Monoclinic Cd8S4Se3Te from first principles

The starting structure is that of CdS (F-43m), with 1/8 of the S replaced by Te and 3/8 of the S replaced by Se in one ordered arrangement.

We optimised the atoms and lattice with plane-wave PBE, keeping the symmetry. For comparison we relaxed it with the machine-learned potential MACE-MPA-0+D3(BJ).

Computing times, on virtual CPUs of a shared Intel Xeon (Granite Rapids) server
Method | k-points | One run
PBE | 4×6×2 | 4.6 min on 2 CPUs
MACE-MPA-0+D3(BJ) | n/a | under 1 s on 1 CPU
One run is the wall time to compute the 16-atom cell from scratch, at fixed geometry with those k-points, plus any analysis of its bands, orbitals and charges, which differs between methods.

Spin-orbit coupling is left out of the properties listed below, though the crystal holds Te. The formation energy's elemental references include the S8 molecule.

Method | Band gap (eV) | Formation energy (eV/atom) | Volume per atom (Å³)
PBE | 0.18 | −0.605 | 28.55
MACE-MPA-0+D3(BJ) | n/a | −0.584 | 27.73

The PBE gap is so narrow that the bands may be crossed or inverted.

The crystal is monoclinic (Pm). Its primitive cell in POSCAR format:
Cd8S4Se3Te
1.0
-1.3095 0 -7.364
0 4.3225 0
14.3523 0 0
S Se Cd Te
4 3 8 1
Direct
0.184 0 0.5607
0.9358 0.5 0.3202
0.931 0 0.8005
0.6895 0.5 0.5618
0.4381 0.5 0.8065
0.6935 0 0.0658
0.4444 0 0.3216
0.9824 0 0.981
0.7547 0.5 0.7427
0.5032 0 0.5106
0.2441 0.5 0.2645
0.5111 0.5 0.9963
0.2406 0 0.7436
0.0004 0.5 0.5032
0.7627 0 0.2568
0.1846 0.5 0.0642